Crystal record: AuCu2Sn (I-4m2)

AuCu2Sn was modelled from AuAg2Sn (I-4m2) by replacing Ag by Cu.

How was it computed?
We optimised the atoms and lattice with plane-wave r2SCAN in our DFT code, keeping the symmetry. For comparison we relaxed it with PBEsol (our DFT code).

Computing times, on virtual CPUs of a shared AMD EPYC server
Method | k-points | One run
r2SCAN (our DFT code) | 12×12×12 | 67 s on 1 CPU
PBEsol (our DFT code) | 12×12×12 | 51 s on 1 CPU
mBEEF (VASP) | 12×12×12 | not given
HSE06 (our DFT code) | 10×10×10 | 43 s on 8 CPUs
HISS+SOC (our DFT code) | 10×10×10 | 3.2 min on 16 CPUs
One run is the wall time to compute the 4-atom cell from scratch, at fixed geometry with those k-points, plus any analysis of its bands, orbitals and charges, which differs between methods.

The plasma energy is the unscreened one, from the bands' slopes on the Fermi surface, which was sampled on a fine grid of its own, and not on the k-mesh. It is not the plasmon's energy, which is shifted by transitions between bands. Among metals that have been measured, Drude fits to optical data mostly come within 10% of such values for simple and noble metals. They are up to about 40% lower for transition metals and their compounds, and lower still for strongly correlated ones. The mean over directions is a root mean square. Spin-orbit coupling can matter with Au: in tests on metals with 5d elements, it lowered the plasma energy by 5% typically and 17% at most. The resistivity is only the part that phonons cause in a perfect, ordered crystal, by the Boltzmann equation with harmonic phonons and no thermal expansion. In tests, half of 74 compounds measured 1.1 to 2 times r2SCAN's value, or 1.2 to 2.1 times PBEsol's, in part from their defects. A quarter measured more, carbides often several times as much, and a few about a third less than was computed. Spin-orbit coupling is left out, and can matter with Au: in tests with Ta, W, Re, Ir and Pt, leaving it out put the resistivity 4 to 36% low. The mean over directions is the inverse of the mean conductivity, and is near a polycrystal's value.

Where are the atoms?
data_AuCu2Sn
_symmetry_space_group_name_H-M 'I-4m2'
_symmetry_Int_Tables_number 119
_cell_length_a 3.975
_cell_length_b 3.975
_cell_length_c 7.955
_cell_angle_alpha 90
_cell_angle_beta 90
_cell_angle_gamma 90
loop_
_atom_site_label
_atom_site_fract_x
_atom_site_fract_y
_atom_site_fract_z
Cu1 0 0 0
Cu2 0.5 0 0.25
Sn1 0 0.5 0.25
Au1 0 0 0.5

What does the calculation predict?
Property | Method and value
Formation energy (eV/atom) | r2SCAN gives 0.048, PBEsol gives −0.009
Volume per atom (Å³) | r2SCAN gives 15.72, PBEsol gives 15.42
Resistivity from phonons at 300 K (mean over directions), in μΩ cm | r2SCAN gives 12.1, PBEsol gives 11.7
Drude plasma energy (mean over directions), in eV | r2SCAN gives 6.91, PBEsol gives 6.76

It has no band gap in r2SCAN. It has none in HSE06 or HISS+SOC either.

What is known of its stability?
At 0 K, r2SCAN finds no imaginary vibration in a supercell of 256 atoms. In r2SCAN it is unstable against its elements.